Relaxed structures: TiSiO4

Superlattices of TiSiO4 and HfSiO4 were built with (001) interfaces. Each has n planes of Ti and then n of Hf, and n was varied. Indices refer to the conventional cell of the ordered crystal (Cmmm). Each stands free: its atoms and lattice relaxed, so the two kinds of layer share one in-plane lattice. The two pure crystals are given unstrained, in the same structure.

HfTiSi2O8 (Cmmm), 1 + 1 superlattice, relaxed in PBE (GPAW):
{"group": "Cmmm", "cell": {"a": 6.351, "b": 6.494, "c": 5.792}, "sites": [["Hf", "2d", 0, 0, 0.5], ["O", "4i", 0, 0.3163, 0], ["O", "4j", 0, 0.3234, 0.5], ["O", "8o", 0.215, 0, 0.2367], ["Si", "4l", 0, 0.5, 0.2445], ["Ti", "2a", 0, 0, 0]]}

HfTiSi2O8 (Cmmm), 2 + 2 superlattice, relaxed in PBE (GPAW):
{"group": "Cmmm", "cell": {"a": 6.36, "b": 6.496, "c": 11.578}, "sites": [["Hf", "4k", 0, 0, 0.3696], ["O", "4g", 0.2081, 0, 0], ["O", "4h", 0.2213, 0, 0.5], ["O", "8n", 0, 0.3177, 0.121], ["O", "8n", 0, 0.3224, 0.3709], ["O", "8o", 0.215, 0, 0.2386], ["Si", "2b", 0, 0.5, 0], ["Si", "2c", 0, 0.5, 0.5], ["Si", "4l", 0, 0.5, 0.2441], ["Ti", "4k", 0, 0, 0.1196]]}
